Crystal record: Li2SnGeTe4 (Fmm2)

Li2SnGeTe4 was built from Ag2SnGeTe4 (Fmm2) by replacing Ag by Li.

Method
r2SCAN: meta-GGA DFT (our DFT code), gave the structure
HSE06: hybrid DFT (our DFT code), relaxed for itself
PBEsol: plane-wave DFT (our DFT code), relaxed for itself
PET-OMat-S: machine-learned potential, relaxed for itself

Computing times, on virtual CPUs of a shared AMD EPYC server
Method | k-points | One run
r2SCAN (our DFT code) | 6×6×6 | 1.7 min on 1 CPU
PBEsol (our DFT code) | 6×6×6 | 63 s on 1 CPU
SCAN+rVV10 (VASP) | 6×6×6 | not given
r2SCAN+D3(BJ) (VASP) | 6×6×6 | not given
HSE06 (our DFT code) | 6×6×6 | 3.4 min on 8 CPUs
PET-OMat-S | n/a | under 1 s on 1 CPU
One run is the wall time to compute the 8-atom cell from scratch, at fixed geometry with those k-points, plus any analysis of its bands, orbitals and charges, which differs between methods.

Spin-orbit coupling is left out of the properties listed below, though the crystal holds Te. The density of states is a broadened average over interpolated bands, and can be 20% or more from the value at the Fermi level itself.

Structure
{"space_group": "Fmm2 (No. 42)", "abc_angstrom": [8.508, 10.386, 11.516], "angles": [90, 90, 90], "sites": [["Ge", "4a", 0, 0, 0.7563], ["Li", "8b", 0.25, 0.25, 0.4969], ["Sn", "4a", 0, 0, 0.2254], ["Te", "8c", 0, 0.2814, 0.1469], ["Te", "8d", 0.2569, 0, 0.399]]}

Stability
At 0 K, r2SCAN finds no imaginary vibration at the zone centre, though PET-OMat-S finds a vibration that is very soft or unstable.

Properties
Property | Method and value
Band gap (eV) | r2SCAN gives 0.14, HSE06 gives 0.40, PBEsol gives 0.00
Formation energy (eV/atom) | r2SCAN gives −0.504, HSE06 gives −0.501, PBEsol gives −0.399, PET-OMat-S gives −0.450
Volume per atom (Å³) | r2SCAN gives 31.80, HSE06 gives 31.68, PBEsol gives 29.63, PET-OMat-S gives 32.05
Bulk modulus (GPa) | PBEsol gives 20, PET-OMat-S gives 17
Density of states at E_F (states/eV per atom) | PBEsol gives 0.09
Shear modulus (GPa) | PBEsol gives 10, PET-OMat-S gives 9
Debye temperature from elasticity (K) | PBEsol gives 149, PET-OMat-S gives 144